Relaxed structures: Zn2SSe

The crystal structure of Zn2SSe was changed from P3m1 to P-4m2 or R3m. The composition was held, and the atoms and the lattice relaxed within each structure's symmetry.

Zn2SSe (R3m), relaxed in PBE (VASP):
{"group": "R3m", "cell": {"a": 3.953, "c": 19.386}, "sites": [["S", "3a", 0, 0, 0.1254], ["Se", "3a", 0, 0, 0.6244], ["Zn", "3a", 0, 0, 0.0038], ["Zn", "3a", 0, 0, 0.4964]]}
